Relaxed structures: PbCd5S6

In PbCd5S6, a fraction x of the S atoms was replaced by Te. Every composition used one cell of 12 atoms with 6 of these sites, and the atoms and the lattice relaxed.

PbCd5S6 (R3), relaxed in PBEsol (our DFT code):
{"group": "R3", "cell": {"a": 7.341, "c": 20.07}, "sites": [["Cd", "3a", 0, 0, 0.0079], ["Cd", "3a", 0, 0, 0.6662], ["Cd", "9b", 0.0096, 0.6744, 0.4992], ["Pb", "3a", 0, 0, 0.3215], ["S", "3a", 0, 0, 0.1344], ["S", "3a", 0, 0, 0.4601], ["S", "3a", 0, 0, 0.7916], ["S", "9b", 0.0421, 0.7044, 0.6242]]}

PbCd5S6 (R3), relaxed in SOGGA (VASP):
{"group": "R3", "cell": {"a": 7.339, "c": 19.9}, "sites": [["Cd", "3a", 0, 0, 0.3332], ["Cd", "3a", 0, 0, 0.9915], ["Cd", "9b", 0.0003, 0.6571, 0.8345], ["Pb", "3a", 0, 0, 0.6814], ["S", "3a", 0, 0, 0.2073], ["S", "3a", 0, 0, 0.5419], ["S", "3a", 0, 0, 0.8641], ["S", "9b", 0.0043, 0.6278, 0.7085]]}

PbCd5S6 (R3), relaxed in PBEsol+D3(BJ) (SIESTA):
{"group": "R3", "cell": {"a": 7.333, "c": 19.754}, "sites": [["Cd", "3a", 0, 0, 0.0102], ["Cd", "3a", 0, 0, 0.6677], ["Cd", "9b", 0.0017, 0.6558, 0.1652], ["Pb", "3a", 0, 0, 0.3146], ["S", "3a", 0, 0, 0.1383], ["S", "3a", 0, 0, 0.4556], ["S", "3a", 0, 0, 0.7939], ["S", "9b", 0.0463, 0.7084, 0.6253]]}

PbCd5Te2S4 (P1), relaxed in SOGGA (VASP):
12
Lattice="3.829 2.2925 7.3085 -3.6617 2.4529 7.169 0.223 -3.9533 6.9931" pbc="T T T"
Te 0.116 0.211 2.695
Cd -3.555 2.345 7.098
Pb -0.195 -0.324 7.356
S 0.295 0.52 10.006
Cd 1.661 -1.484 10.703
Cd -2.111 0.388 10.706
Cd 1.248 2.683 10.817
S -2.1 0.401 13.218
S 1.257 2.616 13.343
Te 1.466 -1.742 13.475
Cd 0.143 0.583 14.339
S 0.358 0.813 16.906

PbCd5Te2S4 (P1), relaxed in r2SCAN (our DFT code):
12
Lattice="3.8799 2.2435 7.3148 -3.7724 2.4191 7.2017 0.2056 -4.1323 7.0924" pbc="T T T"
Te 0.082 0.086 2.782
Cd -3.629 2.347 7.177
Pb -0.153 -0.236 7.267
S 0.206 0.318 10.042
Cd 1.634 -1.697 10.736
Cd -2.215 0.191 10.828
Cd 1.182 2.522 10.841
S -2.168 0.223 13.368
S 1.171 2.525 13.399
Te 1.526 -1.819 13.553
Cd 0.11 0.471 14.451
S 0.282 0.538 17.046

PbCd5Te2S4 (P1), relaxed in PBEsol+D3(BJ) (SIESTA):
12
Lattice="3.8409 2.3614 7.3881 -3.5385 2.5051 7.1829 0.2753 -3.8291 6.966" pbc="T T T"
Te 0.211 0.348 2.651
Te 1.215 2.15 6.59
Pb -0.231 -0.407 7.505
S 0.45 0.705 10.023
Cd -1.949 0.569 10.704
Cd 1.781 -1.273 10.819
Cd 1.371 2.863 10.865
S -2.021 0.553 13.201
S 1.397 2.694 13.381
Cd 0.201 0.692 14.354
Cd 0.385 4.673 14.478
S 0.541 1.096 16.908

PbCd5Te3S3 (P1), relaxed in SOGGA (VASP):
12
Lattice="3.8541 2.1655 6.9724 -3.9529 2.3547 6.9666 0.1143 -4.342 6.9129" pbc="T T T"
Te -0.024 -0.072 2.901
Pb -0.132 -0.144 6.333
Cd -3.754 2.337 7.079
Te -0.04 0.039 9.39
Cd 1.554 -2.051 10.374
Cd 1.016 2.394 10.454
Cd -2.554 -0.103 10.601
S 0.912 2.401 12.989
Te 1.535 -1.834 13.144
S -2.344 -0.059 13.105
Cd -0.031 0.312 13.998
S -0.004 0.161 16.533

PbCd5Te3S3 (P1), relaxed in r2SCAN (our DFT code):
12
Lattice="3.9066 2.1935 7.0795 -4.0051 2.3808 7.074 0.1129 -4.4023 7.0219" pbc="T T T"
Te -0.021 -0.07 2.929
Pb -0.128 -0.138 6.489
Cd -3.806 2.359 7.179
Te -0.042 0.04 9.569
Cd 1.584 -2.092 10.523
Cd 1.035 2.432 10.629
Cd -2.604 -0.109 10.763
S 0.926 2.423 13.193
Te 1.557 -1.859 13.324
S -2.381 -0.076 13.297
Cd -0.042 0.305 14.199
S 0.001 0.155 16.775

PbCd5Te3S3 (P1), relaxed in PBEsol+D3(BJ) (SIESTA):
12
Lattice="3.8184 2.0834 6.9526 -3.9921 2.3594 6.9595 0.1521 -4.311 6.9132" pbc="T T T"
Te -0.05 -0.153 2.908
Pb -0.159 -0.135 6.297
Cd -3.77 2.368 7.092
Te -0.087 -0.057 9.348
Cd 1.554 -2.093 10.367
Cd 0.952 2.306 10.393
Cd -2.558 -0.139 10.64
S 0.867 2.396 12.925
Te 1.56 -1.805 13.139
S -2.344 0.01 13.129
Cd -0.025 0.331 13.995
S -0.056 0.09 16.509

PbCd5Te5S (R3), relaxed in SOGGA (VASP):
{"group": "R3", "cell": {"a": 8.013, "c": 21.483}, "sites": [["Cd", "3a", 0, 0, 0.0141], ["Cd", "3a", 0, 0, 0.6795], ["Cd", "9b", 0.0354, 0.6875, 0.4959], ["Pb", "3a", 0, 0, 0.3047], ["S", "3a", 0, 0, 0.796], ["Te", "3a", 0, 0, 0.1433], ["Te", "3a", 0, 0, 0.4484], ["Te", "9b", 0.0498, 0.7153, 0.626]]}

PbCd5Te5S (R3), relaxed in r2SCAN (our DFT code):
{"group": "R3", "cell": {"a": 8.125, "c": 21.887}, "sites": [["Cd", "3a", 0, 0, 0.013], ["Cd", "3a", 0, 0, 0.6778], ["Cd", "9b", 0.0359, 0.685, 0.4963], ["Pb", "3a", 0, 0, 0.309], ["S", "3a", 0, 0, 0.7942], ["Te", "3a", 0, 0, 0.1413], ["Te", "3a", 0, 0, 0.4509], ["Te", "9b", 0.049, 0.714, 0.6255]]}

PbCd5Te5S (R3), relaxed in PBEsol+D3(BJ) (SIESTA):
{"group": "R3", "cell": {"a": 7.965, "c": 21.502}, "sites": [["Cd", "3a", 0, 0, 0.3178], ["Cd", "3a", 0, 0, 0.9852], ["Cd", "9b", 0.0115, 0.6424, 0.8375], ["Pb", "3a", 0, 0, 0.6977], ["S", "3a", 0, 0, 0.2022], ["Te", "3a", 0, 0, 0.5544], ["Te", "3a", 0, 0, 0.8561], ["Te", "9b", 0.0514, 0.7177, 0.0408]]}

PbCd5Te6 (R3), relaxed in PBEsol (our DFT code):
{"group": "R3", "cell": {"a": 8.133, "c": 22.584}, "sites": [["Cd", "3a", 0, 0, 0.0073], ["Cd", "3a", 0, 0, 0.6657], ["Cd", "9b", 0.0083, 0.6711, 0.4994], ["Pb", "3a", 0, 0, 0.3259], ["Te", "3a", 0, 0, 0.1321], ["Te", "3a", 0, 0, 0.4621], ["Te", "3a", 0, 0, 0.7901], ["Te", "9b", 0.0369, 0.6988, 0.6234]]}

PbCd5Te6 (R3), relaxed in SOGGA (VASP):
{"group": "R3", "cell": {"a": 8.148, "c": 22.148}, "sites": [["Cd", "3a", 0, 0, 0.3321], ["Cd", "3a", 0, 0, 0.9911], ["Cd", "9b", 0.0097, 0.6753, 0.1677], ["Pb", "3a", 0, 0, 0.6821], ["Te", "3a", 0, 0, 0.2068], ["Te", "3a", 0, 0, 0.5435], ["Te", "3a", 0, 0, 0.8643], ["Te", "9b", 0.0036, 0.6292, 0.7084]]}

PbCd5Te6 (R3), relaxed in PBEsol+D3(BJ) (SIESTA):
{"group": "R3", "cell": {"a": 8.141, "c": 21.857}, "sites": [["Cd", "3a", 0, 0, 0.011], ["Cd", "3a", 0, 0, 0.6713], ["Cd", "9b", 0.008, 0.6574, 0.1652], ["Pb", "3a", 0, 0, 0.3089], ["Te", "3a", 0, 0, 0.1393], ["Te", "3a", 0, 0, 0.4499], ["Te", "3a", 0, 0, 0.7971], ["Te", "9b", 0.0445, 0.7088, 0.6262]]}
